Relaxed structures: WS2

The amount of V in WS2 was varied, by putting it in place of one W atom in cells of 36, 21 and 12 atoms. In each cell the atoms and the lattice relaxed.

V substituting for W in WS2 (R3m), 8.33% V, relaxed in PBE+D3(BJ) (VASP):
36
Lattice="-6.3157 -1.8293 5.9416 1.5737 -6.3841 -5.9416 3.169 -7.3052 5.9568" pbc="T T T"
S 1.58 -10.039 -1.57
S 0.006 -7.304 -1.575
W 3.16 -10.951 0
W -1.578 -8.217 -0.008
W 1.582 -8.214 -0.004
W 0.005 -5.476 -0.008
S -1.617 -10.058 1.524
S 1.579 -4.522 1.524
S 0.034 -1.845 1.52
S 3.161 -12.778 1.566
S 1.578 -10.037 1.564
S -3.162 -7.305 1.552
S 0.002 -7.302 1.558
S -1.578 -4.56 1.552
S 0.01 -14.611 4.383
S -1.572 -11.869 4.377
S 1.594 -11.868 4.383
S 3.205 -9.151 4.414
S -3.154 -9.129 4.372
S 0.009 -9.129 4.376
S -4.733 -6.353 4.402
S -1.577 -6.39 4.375
S 1.588 -6.394 4.376
S -3.188 -3.676 4.402
W 0.01 -12.782 5.946
W -1.574 -10.042 5.942
W 1.591 -10.04 5.945
W -3.158 -7.304 5.938
W 0.004 -7.303 5.942
W 3.168 -7.309 5.945
V -4.735 -4.567 5.934
W -1.576 -4.564 5.938
S -1.574 -11.868 7.507
S -3.157 -9.129 7.506
S 0.009 -9.129 7.508
S -1.579 -6.389 7.502

V substituting for W in WS2 (R3m), 14.3% V, relaxed in PBE+D3(BJ) (VASP):
{"group": "R3", "cell": {"a": 8.365, "c": 17.736}, "sites": [["S", "3a", 0, 0, 0.3886], ["S", "3a", 0, 0, 0.5653], ["S", "9b", 0.0463, 0.2328, 0.2299], ["S", "9b", 0.0464, 0.2329, 0.0573], ["S", "9b", 0.1423, 0.7141, 0.565], ["S", "9b", 0.1424, 0.7143, 0.3887], ["V", "3a", 0, 0, 0.1435], ["W", "9b", 0.0469, 0.2377, 0.8102], ["W", "9b", 0.1433, 0.7147, 0.1435]]}

V substituting for W in WS2 (R3m), 25% V, relaxed in PBE+D3(BJ) (VASP):
{"group": "R3m", "cell": {"a": 6.316, "c": 17.658}, "sites": [["S", "3a", 0, 0, 0.2456], ["S", "3a", 0, 0, 0.4227], ["S", "9b", 0.17, 0.34, 0.7541], ["S", "9b", 0.1701, 0.3402, 0.5805], ["V", "3a", 0, 0, 0.0006], ["W", "9b", 0.1669, 0.3338, 0.334]]}
